Relaxed structures: Sr3Si2As4

In Sr3Si2As4, every As atom was replaced by P or Sb. Each began in the structure of Sr3Si2As4, and the atoms and the lattice relaxed within its symmetry.

Sr3Si2As4 (C2/c), relaxed in LAK (VASP):
{"group": "C2/c", "cell": {"a": 9.341, "b": 17.042, "c": 7.482, "beta": 122.4}, "sites": [["As", "8f", 0.2442, 0.4325, 0.7528], ["As", "8f", 0.2477, 0.1978, 0.7858], ["Si", "8f", 0.15, 0.3206, 0.8439], ["Sr", "4e", 0, 0.0584, 0.75], ["Sr", "4e", 0, 0.1857, 0.25], ["Sr", "4e", 0, 0.4355, 0.25]]}

Sr3Si2P4 (C2/c), relaxed in PBEsol (our DFT code):
{"group": "C2/c", "cell": {"a": 8.946, "b": 16.257, "c": 7.139, "beta": 122.41}, "sites": [["P", "8f", 0.2461, 0.4318, 0.754], ["P", "8f", 0.2464, 0.1969, 0.7844], ["Si", "8f", 0.1552, 0.3203, 0.8465], ["Sr", "4e", 0, 0.0579, 0.75], ["Sr", "4e", 0, 0.1878, 0.25], ["Sr", "4e", 0, 0.4354, 0.25]]}

Sr3Si2Sb4 (C2/c), relaxed in PBEsol (our DFT code):
{"group": "C2/c", "cell": {"a": 9.637, "b": 17.957, "c": 7.858, "beta": 123.29}, "sites": [["Sb", "8f", 0.2417, 0.4388, 0.7487], ["Sb", "8f", 0.2456, 0.1981, 0.7741], ["Si", "8f", 0.1466, 0.323, 0.8427], ["Sr", "4e", 0, 0.0599, 0.75], ["Sr", "4e", 0, 0.181, 0.25], ["Sr", "4e", 0, 0.4302, 0.25]]}

Sr3Si2Sb4 (C2/c), relaxed in LAK (VASP):
{"group": "C2/c", "cell": {"a": 9.944, "b": 18.361, "c": 8.058, "beta": 123.03}, "sites": [["Sb", "8f", 0.2406, 0.4359, 0.7492], ["Sb", "8f", 0.2473, 0.1988, 0.7818], ["Si", "8f", 0.1423, 0.3218, 0.8401], ["Sr", "4e", 0, 0.0591, 0.75], ["Sr", "4e", 0, 0.1812, 0.25], ["Sr", "4e", 0, 0.4328, 0.25]]}

Sr3Si2P4 (C2/c), held on the lattice of Sr3Si2As4, relaxed in r2SCAN (our DFT code):
{"group": "C2/c", "cell": {"a": 9.24, "b": 16.898, "c": 7.413, "beta": 122.49}, "sites": [["P", "8f", 0.244, 0.427, 0.7571], ["P", "8f", 0.2491, 0.1989, 0.7954], ["Si", "8f", 0.1531, 0.3185, 0.8462], ["Sr", "4e", 0, 0.0597, 0.75], ["Sr", "4e", 0, 0.1885, 0.25], ["Sr", "4e", 0, 0.4388, 0.25]]}

Sr3Si2P4 (C2/c), held on the lattice of Sr3Si2As4, relaxed in PBEsol (our DFT code):
{"group": "C2/c", "cell": {"a": 9.145, "b": 16.74, "c": 7.334, "beta": 122.54}, "sites": [["P", "8f", 0.2451, 0.4286, 0.7561], ["P", "8f", 0.2482, 0.1983, 0.7914], ["Si", "8f", 0.1542, 0.319, 0.8466], ["Sr", "4e", 0, 0.0594, 0.75], ["Sr", "4e", 0, 0.1881, 0.25], ["Sr", "4e", 0, 0.4381, 0.25]]}
